Relaxed structures: Co2Ni2PbGe

Hydrostatic pressure was applied to Co2Ni2PbGe. The atoms and the lattice relaxed at each pressure.

Co2Ni2PbGe (P3m1), at 2.5 GPa, relaxed in PBEsol (VASP):
{"group": "P3m1", "cell": {"a": 4.012, "c": 5.489}, "sites": [["Co", "1a", 0, 0, 0.3055], ["Co", "1b", "1/3", "2/3", 0.0658], ["Ge", "1c", "2/3", "1/3", 0.2032], ["Ni", "1b", "1/3", "2/3", 0.5015], ["Ni", "1c", "2/3", "1/3", 0.6157], ["Pb", "1a", 0, 0, 0.8083]]}

Co2Ni2PbGe (P3m1), at 5 GPa, relaxed in PBEsol (VASP):
{"group": "P3m1", "cell": {"a": 4.001, "c": 5.436}, "sites": [["Co", "1a", 0, 0, 0.3057], ["Co", "1b", "1/3", "2/3", 0.063], ["Ge", "1c", "2/3", "1/3", 0.2025], ["Ni", "1b", "1/3", "2/3", 0.5024], ["Ni", "1c", "2/3", "1/3", 0.618], ["Pb", "1a", 0, 0, 0.8084]]}

Co2Ni2PbGe (P3m1), at 10 GPa, relaxed in PBEsol (VASP):
{"group": "P3m1", "cell": {"a": 3.98, "c": 5.349}, "sites": [["Co", "1a", 0, 0, 0.3062], ["Co", "1b", "1/3", "2/3", 0.0585], ["Ge", "1c", "2/3", "1/3", 0.2014], ["Ni", "1b", "1/3", "2/3", 0.5035], ["Ni", "1c", "2/3", "1/3", 0.6219], ["Pb", "1a", 0, 0, 0.8084]]}
